Relaxed structures: In2SbAs

In In2SbAs, every In atom was replaced by B, Al or Ga. Each began in the structure of In2SbAs, and the atoms and the lattice relaxed within its symmetry.

B2SbAs (P-4m2), relaxed in PBE:
{"group": "P-4m2", "cell": {"a": 3.563, "c": 5.061}, "sites": [["As", "1c", 0.5, 0.5, 0.5], ["B", "2g", 0, 0.5, 0.73], ["Sb", "1a", 0, 0, 0]]}

Ga2SbAs (P-4m2), held on the lattice of In2SbAs, relaxed in PBE:
{"group": "P-4m2", "cell": {"a": 4.536, "c": 6.413}, "sites": [["As", "1c", 0.5, 0.5, 0.5], ["Ga", "2g", 0, 0.5, 0.7353], ["Sb", "1a", 0, 0, 0]]}
